Computed properties of PbAl2ZrSe6 (I-42m)

This crystal was modelled from SrAl2ZrO6 (I-42m; itself made from LaAlO3 by substitution) by replacing Sr by Ba, then replacing O by Se, then replacing Ba by Pb.

How was it computed?
PBE: plane-wave DFT (GPAW), gave the structure
HSE06: hybrid DFT (VASP), at the PBE geometry
SevenNet-0: machine-learned potential, relaxed for itself
LAK: meta-GGA DFT (VASP), at the PBE geometry

Computing times, on virtual CPUs of a shared server
Method | k-points | One run
PBE (GPAW) | 6×6×6 | 3.1 min on 2 CPUs
LAK (VASP) | 6×6×6 | not given
HSE06 (VASP) | 3×3×3 | not given
SevenNet-0 | n/a | under 1 s on 1 CPU
One run is the wall time to compute the 10-atom cell from scratch, at fixed geometry with those k-points, plus any analysis of its bands, orbitals and charges, which differs between methods.

A machine-learned potential finds that this structure, once disturbed, distorts and gains at least 196 meV per atom. Spin-orbit coupling is left out of the properties listed below, though the crystal holds Pb.

Where are the atoms?
Tetragonal, I-42m (No. 121), with a = 6.736 Å, c = 10.166 Å
Se 8i (0.329, 0.329, 0.2805), 4c (0, 1/2, 0)
Al 4d (0, 1/2, 1/4)
Pb 2b (0, 0, 1/2)
Zr 2a (0, 0, 0)

Zr has 8 Se at 2.76 to 3.37 Å; Al has 6 Se at 2.52 to 2.54 Å; Pb has 8 Se at 3.28 to 3.37 Å.

What is known of its stability?
At 0 K, SevenNet-0 finds it unstable, with imaginary vibration at the zone centre (down to 124i cm⁻¹).

What does the calculation predict?
Method | Band gap (eV) | Formation energy (eV/atom) | Volume per atom (Å³)
PBE | 0.00 | −0.594 | 23.06
HSE06 | 0.43 | n/a | n/a
SevenNet-0 | n/a | −0.656 | 22.94
LAK | 0.23 | n/a | n/a

It has no band gap in PBE.